Relaxed structures: YCuO2

In YCuO2, every Cu atom was replaced by Li, Rb or Au. Each began in the structure of YCuO2, and the atoms and the lattice relaxed within its symmetry.

YCuO2 (R-3m), relaxed in LDA (GPAW):
{"group": "R-3m", "cell": {"a": 3.469, "c": 16.771}, "sites": [["Cu", "3b", 0, 0, 0.5], ["O", "6c", 0, 0, 0.3932], ["Y", "3a", 0, 0, 0]]}

YLiO2 (R-3m), unstable to distortion according to a learned potential, relaxed in PBEsol (VASP):
{"group": "R-3m", "cell": {"a": 3.451, "c": 17.242}, "sites": [["Li", "3b", 0, 0, 0.5], ["O", "6c", 0, 0, 0.3969], ["Y", "3a", 0, 0, 0]]}

YLiO2 (R-3m), unstable to distortion according to a learned potential, relaxed in r2SCAN (VASP):
{"group": "R-3m", "cell": {"a": 3.473, "c": 17.282}, "sites": [["Li", "3b", 0, 0, 0.5], ["O", "6c", 0, 0, 0.3972], ["Y", "3a", 0, 0, 0]]}

YLiO2 (R-3m), unstable to distortion according to a learned potential, relaxed in LDA (GPAW):
{"group": "R-3m", "cell": {"a": 3.416, "c": 17.13}, "sites": [["Li", "3b", 0, 0, 0.5], ["O", "6c", 0, 0, 0.3964], ["Y", "3a", 0, 0, 0]]}

YRbO2 (R-3m), unstable to distortion according to a learned potential, relaxed in HSE06 (VASP):
{"group": "R-3m", "cell": {"a": 3.507, "c": 21.928}, "sites": [["O", "6c", 0, 0, 0.3837], ["Rb", "3b", 0, 0, 0.5], ["Y", "3a", 0, 0, 0]]}

YRbO2 (R-3m), unstable to distortion according to a learned potential, relaxed in PBEsol (VASP):
{"group": "R-3m", "cell": {"a": 3.492, "c": 21.814}, "sites": [["O", "6c", 0, 0, 0.3837], ["Rb", "3b", 0, 0, 0.5], ["Y", "3a", 0, 0, 0]]}

YRbO2 (R-3m), unstable to distortion according to a learned potential, relaxed in r2SCAN (VASP):
{"group": "R-3m", "cell": {"a": 3.51, "c": 22.005}, "sites": [["O", "6c", 0, 0, 0.3837], ["Rb", "3b", 0, 0, 0.5], ["Y", "3a", 0, 0, 0]]}

YRbO2 (R-3m), unstable to distortion according to a learned potential, relaxed in LDA (GPAW):
{"group": "R-3m", "cell": {"a": 3.445, "c": 21.566}, "sites": [["O", "6c", 0, 0, 0.3837], ["Rb", "3b", 0, 0, 0.5], ["Y", "3a", 0, 0, 0]]}

YAuO2 (R-3m), relaxed in HSE06 (VASP) (doubtful: two programs disagree under PBEsol):
{"group": "R-3m", "cell": {"a": 3.552, "c": 18.071}, "sites": [["Au", "3b", 0, 0, 0.5], ["O", "6c", 0, 0, 0.3883], ["Y", "3a", 0, 0, 0]]}

YAuO2 (R-3m), relaxed in LDA (GPAW):
{"group": "R-3m", "cell": {"a": 3.483, "c": 17.937}, "sites": [["Au", "3b", 0, 0, 0.5], ["O", "6c", 0, 0, 0.3879], ["Y", "3a", 0, 0, 0]]}
